Trigonal In8AsP3Sb4 from first principles

In8AsP3Sb4 was derived from Ga2AsSb (P3m1; itself made from GaAs by substitution) by replacing Ga by In, then replacing 75% of the As by P in an ordered pattern.

VASP relaxed the cell in PBEsol, with PBE PAW potentials (P, As, In_d, Sb), a 450 eV cutoff, Gaussian smearing of 0.1 eV. A copy was also relaxed with the machine-learned potential PET-OMAD-S.

Computing times, on virtual CPUs of a shared server
Method | k-points | One run
PBEsol (VASP) | 4×4×4 | 2.6 min on 8 CPUs
PET-OMAD-S | n/a | under 1 s on 1 CPU
One run is the wall time to compute the 16-atom cell from scratch, at fixed geometry with those k-points, plus any analysis of its bands, orbitals and charges, which differs between methods.

The formation energy's elemental references include orthorhombic P.

data_In8AsP3Sb4
_symmetry_space_group_name_H-M 'P3m1'
_symmetry_Int_Tables_number 156
_cell_length_a 8.778
_cell_length_b 8.778
_cell_length_c 7.244
_cell_angle_alpha 90
_cell_angle_beta 90
_cell_angle_gamma 120
loop_
_atom_site_label
_atom_site_fract_x
_atom_site_fract_y
_atom_site_fract_z
In1 0.3265 0.1632 0.9801
In2 0.3333 0.6667 0.9812
In3 0.1668 0.3337 0.5242
In4 0.6667 0.3333 0.5107
P1 0.167 0.3341 0.8769
As1 0.6667 0.3333 0.8748
Sb1 0.3301 0.1651 0.3698
Sb2 0.3333 0.6667 0.372

Formation energy (eV/atom): PBEsol gives −0.081, PET-OMAD-S gives −0.090
Volume per atom (Å³): PBEsol gives 30.21, PET-OMAD-S gives 30.16
Bulk modulus (GPa): PET-OMAD-S gives 49

It has no band gap in PBEsol.

At 0 K, PET-OMAD-S finds no imaginary vibration at the zone centre.